Relaxed structures: RuNiAl4

In RuNiAl4, one Ru atom in 4 was replaced by Co, Cu or Pd. All runs used one cell of 24 atoms, in which the atoms and the lattice relaxed.

Co substituting for Ru in RuNiAl4 (R-3m), 1 in 4, relaxed in PBEsol (VASP):
{"group": "R-3m", "cell": {"a": 8.036, "c": 19.932}, "sites": [["Al", "6c", 0, 0, 0.124], ["Al", "6c", 0, 0, 0.3774], ["Al", "18h", 0.0028, 0.5014, 0.8731], ["Al", "18h", 0.009, 0.5045, 0.6233], ["Co", "3a", 0, 0, 0], ["Ni", "3b", 0, 0, 0.5], ["Ni", "9d", 0, 0.5, 0.5], ["Ru", "9e", 0, 0.5, 0]]}

Cu substituting for Ru in RuNiAl4 (R-3m), 1 in 4, relaxed in PBEsol (VASP):
{"group": "R-3m", "cell": {"a": 8.075, "c": 19.939}, "sites": [["Al", "6c", 0, 0, 0.1223], ["Al", "6c", 0, 0, 0.3725], ["Al", "18h", 0.0005, 0.5003, 0.3726], ["Al", "18h", 0.0014, 0.5007, 0.8786], ["Cu", "3b", 0, 0, 0.5], ["Ni", "3a", 0, 0, 0], ["Ni", "9e", 0, 0.5, 0], ["Ru", "9d", 0, 0.5, 0.5]]}

Pd substituting for Ru in RuNiAl4 (R-3m), 1 in 4, relaxed in PBEsol (VASP):
{"group": "R-3m", "cell": {"a": 8.09, "c": 20.039}, "sites": [["Al", "6c", 0, 0, 0.1295], ["Al", "6c", 0, 0, 0.3778], ["Al", "18h", 0.0011, 0.5006, 0.1273], ["Al", "18h", 0.0057, 0.5028, 0.3789], ["Ni", "3b", 0, 0, 0.5], ["Ni", "9d", 0, 0.5, 0.5], ["Pd", "3a", 0, 0, 0], ["Ru", "9e", 0, 0.5, 0]]}
